TbCoIn2Ga2 (Cmcm)

The starting structure is that of HoNiGa4 (Cmcm), with Ho replaced by Tb, Ni replaced by Co, and the Ga on one of its sites replaced by In.

VASP relaxed the atoms and the lattice in PBE, with PBE PAW potentials (Co, Ga_d, In_d, Tb_3), a 520 eV cutoff, Gaussian smearing of 0.1 eV and 6×6×4 k-points along the computed cell's own vectors. The spins are collinear and spin–orbit coupling is left out, so no moment has an orbital part. An atom's moment is the part within a sphere round it, so the atoms' moments needn't add up to the cell's.

Computing times, on virtual CPUs of a shared Intel Xeon server
Method | k-points | Work | Runs | Total CPU time
PBE (VASP) | 6×6×4 | 1 cell of 12 atoms, relaxed | 6 | 12 h
A total includes any relaxation, mostly from another method's geometry, and further runs for band edges, spin states, other properties or references, whose cells and meshes can differ.

The 4f electrons of Tb are frozen in the core, as in Tb³⁺, so no computed moment includes theirs. By Hund's rules the free ion has 9 μB, from spin and orbit together, and a crystal's field can lower that. The PBE formation energy is against the pure elements, each relaxed by the same method, and has no fitted corrections. In a test on known compounds, such values lay typically 0.05 eV per atom from measured enthalpies, and over 0.18 in one case of ten. It doesn't show whether the crystal is stable against other compounds.

The crystal is orthorhombic, Cmcm (No. 63), with a = 4.361 Å, b = 16.128 Å, c = 6.865 Å. These and the sites are of the conventional cell, and the computed one has 12 atoms.

Element | Site | Position | Spin moment in PBE, without the 4f electrons of Tb (μB)
Co | 4c | 0, 0.2163, 3/4 | 0.00
Ga | 4c | 0, 0.0711, 3/4 | 0.00
Ga | 4b | 0, 1/2, 0 | 0.00
In | 8f | 0, 0.3171, 0.0404 | 0.00
Tb | 4c | 0, 0.1122, 1/4 | 0.00

Net spin moment of the 12-atom cell, without the 4f electrons of Tb: PBE gives 0.00 μB
Formation energy: PBE gives −0.282 eV/atom
Volume: PBE gives 20.12 Å³ per atom

In PBE the state given has no atom with a moment of 0.1 μB or more, and no gap or one of under 0.1 eV. Its spins started with sizes of 2.5 μB on Co. The crystal was first relaxed from a start with parallel spins, and two other patterns of signs were then tried at that geometry. Both ended with much the same moments as the first. An order that wasn't tried may lie lower. The relaxation kept the symmetry of the atoms and their starting spins. Any distortions of under 0.02 Å were then averaged out.